Relaxed structures: Gd2Ni12As7

In Gd2Ni12As7, one Gd atom in 4 (18-fold site) was replaced by Sc, Ba or La. All runs used one cell of 42 atoms, in which the atoms and the lattice relaxed.

Gd2Ni12As7 (P-6), spin-polarized, relaxed in PBEsol:
{"group": "P-6", "cell": {"a": 9.239, "c": 3.8}, "sites": [["As", "1e", "2/3", "1/3", 0], ["As", "3j", 0.0682, 0.4495, 0], ["As", "3k", 0.2611, 0.2266, 0.5], ["Gd", "1a", 0, 0, 0], ["Gd", "1d", "1/3", "2/3", 0.5], ["Ni", "3j", 0.1056, 0.7164, 0], ["Ni", "3j", 0.387, 0.1836, 0], ["Ni", "3k", 0.0423, 0.2852, 0.5], ["Ni", "3k", 0.554, 0.4288, 0.5]]}

Gd2Ni12As7 (P-6), spin-polarized, relaxed in r2SCAN:
{"group": "P-6", "cell": {"a": 9.3, "c": 3.826}, "sites": [["As", "1e", "2/3", "1/3", 0], ["As", "3j", 0.0702, 0.4468, 0], ["As", "3k", 0.2625, 0.2273, 0.5], ["Gd", "1a", 0, 0, 0], ["Gd", "1d", "1/3", "2/3", 0.5], ["Ni", "3j", 0.1028, 0.7115, 0], ["Ni", "3j", 0.3882, 0.1834, 0], ["Ni", "3k", 0.0426, 0.2842, 0.5], ["Ni", "3k", 0.5539, 0.4289, 0.5]]}

Sc substituting for Gd (18-fold site) in Gd2Ni12As7 (P-6), 1 in 4, spin-polarized, relaxed in PBEsol:
{"group": "P-6", "cell": {"a": 9.224, "c": 7.555}, "sites": [["As", "1e", "2/3", "1/3", 0], ["As", "1f", "2/3", "1/3", 0.5], ["As", "3j", 0.0677, 0.4518, 0], ["As", "3k", 0.0676, 0.4491, 0.5], ["As", "6l", 0.2569, 0.2228, 0.2479], ["Gd", "1b", 0, 0, 0.5], ["Gd", "2h", "1/3", "2/3", 0.2505], ["Ni", "3j", 0.1067, 0.7192, 0], ["Ni", "3j", 0.3859, 0.1826, 0], ["Ni", "3k", 0.1054, 0.7167, 0.5], ["Ni", "3k", 0.3864, 0.1838, 0.5], ["Ni", "6l", 0.042, 0.2837, 0.2481], ["Ni", "6l", 0.551, 0.4282, 0.25], ["Sc", "1a", 0, 0, 0]]}

Sc substituting for Gd (18-fold site) in Gd2Ni12As7 (P-6), 1 in 4, spin-polarized, relaxed in r2SCAN:
{"group": "P-6", "cell": {"a": 9.284, "c": 7.602}, "sites": [["As", "1e", "2/3", "1/3", 0], ["As", "1f", "2/3", "1/3", 0.5], ["As", "3j", 0.0692, 0.4495, 0], ["As", "3k", 0.0691, 0.4464, 0.5], ["As", "6l", 0.258, 0.2235, 0.2475], ["Gd", "1b", 0, 0, 0.5], ["Gd", "2h", "1/3", "2/3", 0.2506], ["Ni", "3j", 0.1046, 0.7154, 0], ["Ni", "3j", 0.3871, 0.1827, 0], ["Ni", "3k", 0.103, 0.7125, 0.5], ["Ni", "3k", 0.3876, 0.1839, 0.5], ["Ni", "6l", 0.0418, 0.2821, 0.2477], ["Ni", "6l", 0.5509, 0.4288, 0.25], ["Sc", "1a", 0, 0, 0]]}

Ba substituting for Gd (18-fold site) in Gd2Ni12As7 (P-6), 1 in 4, spin-polarized, relaxed in PBEsol:
{"group": "P-6", "cell": {"a": 9.288, "c": 7.674}, "sites": [["As", "1c", "1/3", "2/3", 0], ["As", "1d", "1/3", "2/3", 0.5], ["As", "3j", 0.4418, 0.37, 0], ["As", "3k", 0.4506, 0.381, 0.5], ["As", "6l", 0.0357, 0.2691, 0.2533], ["Ba", "1a", 0, 0, 0], ["Gd", "1b", 0, 0, 0.5], ["Gd", "2i", "2/3", "1/3", 0.2489], ["Ni", "3j", 0.1854, 0.7952, 0], ["Ni", "3j", 0.3968, 0.0996, 0], ["Ni", "3k", 0.1829, 0.7944, 0.5], ["Ni", "3k", 0.3904, 0.1058, 0.5], ["Ni", "6l", 0.1296, 0.5588, 0.2494], ["Ni", "6l", 0.2886, 0.245, 0.2556]]}

Ba substituting for Gd (18-fold site) in Gd2Ni12As7 (P-6), 1 in 4, spin-polarized, relaxed in r2SCAN:
{"group": "P-6", "cell": {"a": 9.349, "c": 7.743}, "sites": [["As", "1c", "1/3", "2/3", 0], ["As", "1d", "1/3", "2/3", 0.5], ["As", "3j", 0.4389, 0.0742, 0], ["As", "3k", 0.4483, 0.072, 0.5], ["As", "6l", 0.0361, 0.7651, 0.2538], ["Ba", "1a", 0, 0, 0], ["Gd", "1b", 0, 0, 0.5], ["Gd", "2i", "2/3", "1/3", 0.2485], ["Ni", "3j", 0.1852, 0.3915, 0], ["Ni", "3j", 0.3992, 0.303, 0], ["Ni", "3k", 0.1824, 0.3894, 0.5], ["Ni", "3k", 0.3925, 0.2893, 0.5], ["Ni", "6l", 0.1317, 0.572, 0.2497], ["Ni", "6l", 0.2888, 0.0435, 0.2562]]}

La substituting for Gd (18-fold site) in Gd2Ni12As7 (P-6), 1 in 4, spin-polarized, relaxed in PBEsol:
{"group": "P-6", "cell": {"a": 9.26, "c": 7.639}, "sites": [["As", "1e", "2/3", "1/3", 0], ["As", "1f", "2/3", "1/3", 0.5], ["As", "3j", 0.0695, 0.4461, 0], ["As", "3k", 0.0693, 0.4495, 0.5], ["As", "6l", 0.2653, 0.2299, 0.2519], ["Gd", "1b", 0, 0, 0.5], ["Gd", "2h", "1/3", "2/3", 0.2495], ["La", "1a", 0, 0, 0], ["Ni", "3j", 0.1032, 0.7111, 0], ["Ni", "3j", 0.3885, 0.1846, 0], ["Ni", "3k", 0.1051, 0.7149, 0.5], ["Ni", "3k", 0.3878, 0.1832, 0.5], ["Ni", "6l", 0.0433, 0.2864, 0.2521], ["Ni", "6l", 0.5563, 0.4296, 0.2501]]}

La substituting for Gd (18-fold site) in Gd2Ni12As7 (P-6), 1 in 4, spin-polarized, relaxed in r2SCAN:
{"group": "P-6", "cell": {"a": 9.319, "c": 7.702}, "sites": [["As", "1e", "2/3", "1/3", 0], ["As", "1f", "2/3", "1/3", 0.5], ["As", "3j", 0.0715, 0.6282, 0], ["As", "3k", 0.0712, 0.6241, 0.5], ["As", "6l", 0.2668, 0.0357, 0.2521], ["Gd", "1b", 0, 0, 0.5], ["Gd", "2h", "1/3", "2/3", 0.2494], ["La", "1a", 0, 0, 0], ["Ni", "3j", 0.1003, 0.3943, 0], ["Ni", "3j", 0.3896, 0.2052, 0], ["Ni", "3k", 0.1026, 0.3921, 0.5], ["Ni", "3k", 0.3888, 0.2059, 0.5], ["Ni", "6l", 0.043, 0.7571, 0.2524], ["Ni", "6l", 0.5571, 0.1284, 0.2501]]}
